Relaxed structures: Sn4S5Se3

In Sn4S5Se3, a fraction x of the Sn atoms was replaced by Ge. Every composition used one cell of 12 atoms with 4 of these sites, and the atoms and the lattice relaxed.

Ge4S5Se3 (Cm), relaxed in PBEsol (VASP):
{"group": "Cm", "cell": {"a": 11.989, "b": 7.156, "c": 6.812, "beta": 123.9}, "sites": [["Ge", "2a", 0.3738, 0, 0.6236], ["Ge", "2a", 0.3742, 0, 0.1226], ["Ge", "4b", 0.1249, 0.2436, 0.6231], ["S", "2a", 0.1288, 0, 0.3808], ["S", "4b", 0.3684, 0.2381, 0.8662], ["S", "4b", 0.3795, 0.2376, 0.3777], ["Se", "2a", 0.1169, 0, 0.8832], ["Se", "2a", 0.1298, 0.5, 0.8927], ["Se", "2a", 0.131, 0.5, 0.363]]}
